Monoclinic Rb5Na3S4 from first principles

This crystal was built from Cs2Te (Pnma) by replacing 62.5% of the Cs by Rb in an ordered pattern, then replacing Te by S, then replacing Cs by Na.

Method
r2SCAN: meta-GGA DFT (our DFT code), gave the structure
HSE06: hybrid DFT (our DFT code), at the r2SCAN geometry
PBEsol: plane-wave DFT (our DFT code), relaxed for itself

Computing times, on virtual CPUs of a shared AMD EPYC server
Method | k-points | One run
r2SCAN (our DFT code) | 3×5×3 | 58 s on 1 CPU
PBEsol (our DFT code) | 3×5×3 | 38 s on 1 CPU
r2SCAN+D3(BJ) (GPAW) | 3×5×3 | not given
r2SCANh (VASP) | 2×3×2 | not given
HSE06 (our DFT code) | 2×3×2 | 72 s on 1 CPU
One run is the wall time to compute the 12-atom cell from scratch, at fixed geometry with those k-points, plus any analysis of its bands, orbitals and charges, which differs between methods.

An atom moved by 1.4 Å as the cell relaxed, so its bonds may not be those that it was built with. The formation energy's elemental references include the S8 molecule.

Properties
Property | r2SCAN | HSE06 | PBEsol
Band gap (eV) | 2.23 | 2.74 | 1.77
Formation energy (eV/atom) | −1.211 | n/a | −1.022
Volume per atom (Å³) | 30.65 | n/a | 29.83
Mean static permittivity | 8.7 | n/a | 9.4
Bulk modulus (GPa) | n/a | n/a | 21

In r2SCAN the gap is nearly direct; the valence edge is mainly S p; the conduction edge is mainly Rb s and Na s. mBEEF in the program VASP has no result, as its relaxation didn't settle in 14 steps.

Stability
At 0 K, r2SCAN finds no imaginary vibration at the zone centre.

Structure
The crystal is monoclinic (Pm). Its primitive cell in extended XYZ format, in Å:
12
Lattice="7.9161 0 -0.4165 0 4.8852 0 -0.5109 0 9.5365" pbc="T T T"
S 6.055 1.221 3.127
S 1.859 3.664 5.056
S 5.411 3.664 8.444
S 2.005 1.221 0.859
Rb 3.932 1.221 5.975
Rb 3.776 3.664 2.511
Rb -0.093 3.664 2.047
Rb 2.005 3.664 8.31
Rb 6.644 3.664 5.237
Na 6.982 1.221 8.692
Na 4.823 1.221 0.552
Na 1.032 1.221 3.909